Crystal record: CsKPbF6 (P312)

CsKPbF6 was built from CsNaPbF6 (P312) by replacing Na by K.

Method
r2SCAN: meta-GGA DFT (our DFT code), gave the structure
HSE06: hybrid DFT (VASP), at the r2SCAN geometry
PBEsol: plane-wave DFT (our DFT code), relaxed for itself

Computing times, on virtual CPUs of a shared Intel Xeon server
Method | k-points | One run
r2SCAN (our DFT code) | 5×5×4 | 2.3 min on 1 CPU
PBEsol (our DFT code) | 5×5×4 | 66 s on 1 CPU
SCAN+rVV10 (VASP) | 5×5×4 | not given
r2SCAN+rVV10 (our DFT code) | 5×5×4 | 47 s on 1 CPU
HSE06 (VASP) | 3×3×2 | not given
CAM-B3LYP (our DFT code) | 3×3×2 | 2.4 min on 1 CPU
HSE06+BSE (VASP) | 4×4×4 | not given
One run is the wall time to compute the 9-atom cell from scratch, at fixed geometry with those k-points, plus any analysis of its bands, orbitals and charges, which differs between methods. The time of a method with +BSE in its name includes its semilocal bands and screening, but not the run whose gap it borrows.

Spin-orbit coupling is left out of the properties listed below, though the crystal holds Pb.

Structure
The crystal is trigonal (P312). Its primitive cell in POSCAR format:
CsKPbF6
1.0
6.4965 0 0
-3.2483 5.6261 0
0 0 5.8429
F K Cs Pb
6 1 1 1
Direct
0.4058 0.0627 0.6984
0.9373 0.3431 0.6984
0.6569 0.5942 0.6984
0.9373 0.5942 0.3016
0.6569 0.0627 0.3016
0.4058 0.3431 0.3016
0.3333 0.6667 0.5
0 0 0
0.6667 0.3333 0.5

Cs has 6 F at 3.02 Å; K has 6 F at 2.64 Å; Pb has 6 F at 2.08 Å.

Properties
Property | r2SCAN | HSE06 | PBEsol
Band gap (eV) | 4.63 | 5.84 | 3.91
Formation energy (eV/atom) | −2.607 | n/a | −2.418
Volume per atom (Å³) | 23.73 | n/a | 23.60
Bulk modulus (GPa) | n/a | n/a | 16
Harmonic-mean electron mass (m_e) | 1.344 | n/a | 1.339
Mean electronic permittivity | 1.93 | n/a | 2.02

In r2SCAN the valence edge is mainly F p; the conduction edge is mainly F p and Pb s. CAM-B3LYP typically makes a semiconductor's gap 2.5 eV too wide. The hybrid CAM-B3LYP in our DFT code disagrees on the band gap, giving 8.98 eV. Local-orbital optB88-vdW in the program CP2K has no result, as its relaxation didn't settle in 14 steps. Excitons were added by the Bethe-Salpeter equation (HSE06+BSE, in VASP), on r2SCAN bands moved rigidly to the gap of HSE06. In tests, such excitons' binding energies lay 10 to 90% above those of published calculations. The ions are held still. In a polar crystal their screening weakens the real binding, at times severalfold if it is well under 1 eV. HSE06's gap is often 1 to 3 eV too narrow in a wide-gap crystal, and about 1 eV in a thin film, which puts the excitons too low by as much, and an index up to 15% too high. In HSE06+BSE, the lowest direct exciton's binding energy is 3.68 eV and the lowest bright exciton's energy is 2.77 eV. The binding energy counts from the smallest direct gap, and that exciton is dark or weak.

Stability
At 0 K, r2SCAN finds a vibration that is very soft or unstable.